Relaxed structures: Ti3TaCo4Al4

In Ti3TaCo4Al4, every Al atom was replaced by Si, Cu, Ga or Ge. Each began in the structure of Ti3TaCo4Al4, and the atoms and the lattice relaxed within its symmetry.

Ti3TaCo4Al4 (Pmm2), relaxed in PBEsol:
{"group": "Pmm2", "cell": {"a": 3.651, "b": 3.711, "c": 11.915}, "sites": [["Al", "1a", 0, 0, 0.5041], ["Al", "1b", 0, 0.5, 0.0076], ["Al", "1b", 0, 0.5, 0.3348], ["Al", "1d", 0.5, 0.5, 0.8321], ["Co", "1b", 0, 0.5, 0.6625], ["Co", "1c", 0.5, 0, 0.9984], ["Co", "1d", 0.5, 0.5, 0.1627], ["Co", "1d", 0.5, 0.5, 0.4966], ["Ta", "1a", 0, 0, 0.84], ["Ti", "1a", 0, 0, 0.1628], ["Ti", "1c", 0.5, 0, 0.3378], ["Ti", "1c", 0.5, 0, 0.6604]]}

Ti3TaCo4Si4 (Pmm2), held on the lattice of Ti3TaCo4Al4, spin-polarized, relaxed in PBEsol:
{"group": "Pmm2", "cell": {"a": 3.651, "b": 3.711, "c": 11.915}, "sites": [["Co", "1b", 0, 0.5, 0.6587], ["Co", "1c", 0.5, 0, 0.0124], ["Co", "1d", 0.5, 0.5, 0.164], ["Co", "1d", 0.5, 0.5, 0.4975], ["Si", "1a", 0, 0, 0.5085], ["Si", "1b", 0, 0.5, 0.0119], ["Si", "1b", 0, 0.5, 0.324], ["Si", "1d", 0.5, 0.5, 0.8064], ["Ta", "1a", 0, 0, 0.8502], ["Ti", "1a", 0, 0, 0.1632], ["Ti", "1c", 0.5, 0, 0.3473], ["Ti", "1c", 0.5, 0, 0.6559]]}
